Relaxed structures: K2CdP2O7

In K2CdP2O7, one O atom in 14 (site 3 of 4) was replaced by F or S. All runs used one cell of 24 atoms, in which the atoms and the lattice relaxed.

K2CdP2O7 (C2/c), relaxed in r2SCAN (VASP):
{"group": "C2/c", "cell": {"a": 9.774, "b": 5.561, "c": 12.795, "beta": 106.88}, "sites": [["Cd", "4c", 0.25, 0.25, 0], ["K", "8f", 0.1496, 0.207, 0.6684], ["O", "4e", 0, 0.156, 0.25], ["O", "8f", 0.1048, 0.4822, 0.865], ["O", "8f", 0.1122, 0.0964, 0.4466], ["O", "8f", 0.1235, 0.3225, 0.1216], ["P", "8f", 0.0271, 0.283, 0.3698]]}

K2CdP2O7 (C2/c), relaxed in PBEsol (VASP):
{"group": "C2/c", "cell": {"a": 9.757, "b": 5.561, "c": 12.809, "beta": 106.93}, "sites": [["Cd", "4c", 0.25, 0.25, 0], ["K", "8f", 0.1491, 0.2065, 0.6673], ["O", "4e", 0, 0.1545, 0.25], ["O", "8f", 0.1051, 0.4799, 0.8651], ["O", "8f", 0.1118, 0.0958, 0.4479], ["O", "8f", 0.1259, 0.3242, 0.1222], ["P", "8f", 0.0266, 0.2836, 0.3702]]}

F substituting for O (site 3 of 4) in K2CdP2O7 (C2/c), 1 in 14, relaxed in r2SCAN (VASP):
24
Lattice="0.0617 -5.7312 -0.1164 -4.9556 2.9196 0.121 -1.1326 2.6287 -12.5923" pbc="T T T"
Cd -3.544 3.913 -12.252
O -2.229 1.873 -11.869
P -1.803 0.91 -10.78
O -2.63 -0.361 -10.669
O -5.257 3.569 -10.621
K -5.165 0.931 -10.335
O -2.095 1.772 -9.401
K -3.802 -1.774 -8.342
P -2.299 1.169 -7.892
O -1.524 -0.134 -7.827
O -3.809 0.965 -7.793
O -1.712 -3.458 -7.126
Cd -5.482 1.327 -6.267
O -4.292 3.165 -5.43
O -2.177 -1.248 -4.81
O -4.454 -0.124 -4.823
P -3.684 -1.422 -4.746
K -2.202 1.527 -4.314
O -3.912 -1.937 -3.163
O -0.825 -3.718 -2.024
K -0.919 -1.038 -1.973
P -4.302 -0.917 -1.998
O -3.434 0.29 -1.987
F -3.839 -1.836 -0.786

F substituting for O (site 3 of 4) in K2CdP2O7 (C2/c), 1 in 14, relaxed in PBEsol (VASP):
24
Lattice="0.0596 -5.7265 -0.0986 -4.9517 2.9153 0.1063 -1.1454 2.665 -12.5897" pbc="T T T"
Cd -3.549 3.919 -12.253
O -2.211 1.916 -11.881
P -1.806 0.933 -10.786
O -2.658 -0.338 -10.681
O -5.248 3.565 -10.632
K -5.181 0.951 -10.322
O -2.099 1.803 -9.399
K -3.806 -1.76 -8.337
P -2.306 1.179 -7.887
O -1.524 -0.135 -7.839
O -3.828 0.967 -7.795
O -1.722 -3.442 -7.086
Cd -5.489 1.349 -6.272
O -4.291 3.202 -5.48
P -3.694 -1.38 -4.752
O -2.175 -1.191 -4.808
O -4.477 -0.074 -4.801
K -2.219 1.562 -4.31
O -3.921 -1.931 -3.172
O -0.844 -3.704 -1.983
K -0.921 -1.034 -1.964
P -4.305 -0.908 -1.988
O -3.427 0.308 -1.963
F -3.829 -1.854 -0.787

S substituting for O (site 3 of 4) in K2CdP2O7 (C2/c), 1 in 14, relaxed in r2SCAN (VASP):
24
Lattice="0.0709 -5.6285 0.0711 -4.9514 2.8757 -0.0705 -1.3797 2.9862 -12.5837" pbc="T T T"
Cd -3.769 4.14 -12.56
O -2.501 2.435 -11.746
O -5.459 3.944 -11.011
O -2.815 0.027 -10.862
P -2.012 1.316 -10.866
K -5.442 1.352 -10.147
O -2.208 1.986 -9.371
K -3.95 -1.54 -8.38
O -1.627 -0.008 -7.929
P -2.396 1.309 -7.899
O -3.904 1.097 -7.79
O -1.776 -3.272 -6.9
Cd -0.669 -1.317 -6.266
O -4.461 3.492 -5.748
O -2.372 -0.847 -4.816
P -3.879 -1.073 -4.746
O -4.67 0.225 -4.718
K -2.363 1.789 -4.207
O -4.091 -1.753 -3.265
K -0.905 -1.085 -2.224
O -3.57 0.351 -1.912
P -4.283 -0.992 -1.827
O -0.845 -3.786 -1.61
S -3.405 -2.121 -0.489

S substituting for O (site 3 of 4) in K2CdP2O7 (C2/c), 1 in 14, relaxed in PBEsol (VASP):
24
Lattice="0.0571 -5.616 0.0482 -4.9432 2.8572 -0.047 -1.342 2.9257 -12.5659" pbc="T T T"
Cd -3.764 4.069 -12.539
O -2.41 2.422 -11.768
O -2.794 -0.004 -10.871
P -1.973 1.283 -10.863
O -5.399 3.875 -10.946
K -5.436 1.302 -10.137
O -2.198 1.968 -9.366
K -3.946 -1.573 -8.351
O -1.61 -0.054 -7.933
P -2.387 1.272 -7.891
O -3.906 1.053 -7.785
O -1.779 -3.295 -6.899
Cd -0.664 -1.348 -6.272
O -4.433 3.425 -5.721
O -2.35 -0.871 -4.818
P -3.866 -1.114 -4.739
O -4.674 0.188 -4.703
K -2.351 1.744 -4.212
O -4.058 -1.801 -3.247
K -0.904 -1.097 -2.21
O -3.6 0.352 -1.905
P -4.278 -1.023 -1.808
O -0.862 -3.84 -1.625
S -3.325 -2.091 -0.451
